Relaxed structures: BaIr2In9

In BaIr2In9, one Ir atom in 4 was replaced by Fe, Co or Ru. All runs used one cell of 24 atoms, in which the atoms and the lattice relaxed.

Fe substituting for Ir in BaIr2In9 (P6/mmm), 1 in 4, relaxed in r2SCAN:
{"group": "P-6m2", "cell": {"a": 8.896, "c": 8.59}, "sites": [["Ba", "1e", "2/3", "1/3", 0], ["Ba", "1f", "2/3", "1/3", 0.5], ["Fe", "1a", 0, 0, 0], ["In", "3j", 0.1626, 0.3251, 0], ["In", "3k", 0.1666, 0.3332, 0.5], ["In", "6n", 0.0807, 0.5404, 0.2485], ["In", "6n", 0.2484, 0.1242, 0.2456], ["Ir", "1b", 0, 0, 0.5], ["Ir", "1c", "1/3", "2/3", 0], ["Ir", "1d", "1/3", "2/3", 0.5]]}

Fe substituting for Ir in BaIr2In9 (P6/mmm), 1 in 4, relaxed in PBEsol:
{"group": "P-6m2", "cell": {"a": 8.854, "c": 8.465}, "sites": [["Ba", "1c", "1/3", "2/3", 0], ["Ba", "1d", "1/3", "2/3", 0.5], ["Fe", "1a", 0, 0, 0], ["In", "3j", 0.3252, 0.1626, 0], ["In", "3k", 0.3332, 0.1666, 0.5], ["In", "6n", 0.1251, 0.2501, 0.2454], ["In", "6n", 0.5395, 0.079, 0.2483], ["Ir", "1b", 0, 0, 0.5], ["Ir", "1e", "2/3", "1/3", 0], ["Ir", "1f", "2/3", "1/3", 0.5]]}

Co substituting for Ir in BaIr2In9 (P6/mmm), 1 in 4, relaxed in r2SCAN:
{"group": "P-6m2", "cell": {"a": 8.863, "c": 8.647}, "sites": [["Ba", "1e", "2/3", "1/3", 0], ["Ba", "1f", "2/3", "1/3", 0.5], ["Co", "1a", 0, 0, 0], ["In", "3j", 0.1623, 0.3245, 0], ["In", "3k", 0.1667, 0.3333, 0.5], ["In", "6n", 0.0817, 0.5409, 0.2474], ["In", "6n", 0.2495, 0.1247, 0.2465], ["Ir", "1b", 0, 0, 0.5], ["Ir", "1c", "1/3", "2/3", 0], ["Ir", "1d", "1/3", "2/3", 0.5]]}

Co substituting for Ir in BaIr2In9 (P6/mmm), 1 in 4, relaxed in PBEsol:
{"group": "P-6m2", "cell": {"a": 8.828, "c": 8.51}, "sites": [["Ba", "1e", "2/3", "1/3", 0], ["Ba", "1f", "2/3", "1/3", 0.5], ["Co", "1a", 0, 0, 0], ["In", "3j", 0.1623, 0.3245, 0], ["In", "3k", 0.1666, 0.3333, 0.5], ["In", "6n", 0.0798, 0.5399, 0.2474], ["In", "6n", 0.2512, 0.1256, 0.2462], ["Ir", "1b", 0, 0, 0.5], ["Ir", "1c", "1/3", "2/3", 0], ["Ir", "1d", "1/3", "2/3", 0.5]]}

Ru substituting for Ir in BaIr2In9 (P6/mmm), 1 in 4, relaxed in r2SCAN:
{"group": "P-6m2", "cell": {"a": 8.941, "c": 8.589}, "sites": [["Ba", "1e", "2/3", "1/3", 0], ["Ba", "1f", "2/3", "1/3", 0.5], ["In", "3j", 0.166, 0.3321, 0], ["In", "3k", 0.1666, 0.3333, 0.5], ["In", "6n", 0.0806, 0.5403, 0.2503], ["In", "6n", 0.2508, 0.1254, 0.248], ["Ir", "1b", 0, 0, 0.5], ["Ir", "1c", "1/3", "2/3", 0], ["Ir", "1d", "1/3", "2/3", 0.5], ["Ru", "1a", 0, 0, 0]]}

Ru substituting for Ir in BaIr2In9 (P6/mmm), 1 in 4, relaxed in PBEsol:
{"group": "P-6m2", "cell": {"a": 8.9, "c": 8.462}, "sites": [["Ba", "1e", "2/3", "1/3", 0], ["Ba", "1f", "2/3", "1/3", 0.5], ["In", "3j", 0.166, 0.332, 0], ["In", "3k", 0.1666, 0.3333, 0.5], ["In", "6n", 0.079, 0.5395, 0.2502], ["In", "6n", 0.2525, 0.1263, 0.2479], ["Ir", "1b", 0, 0, 0.5], ["Ir", "1c", "1/3", "2/3", 0], ["Ir", "1d", "1/3", "2/3", 0.5], ["Ru", "1a", 0, 0, 0]]}
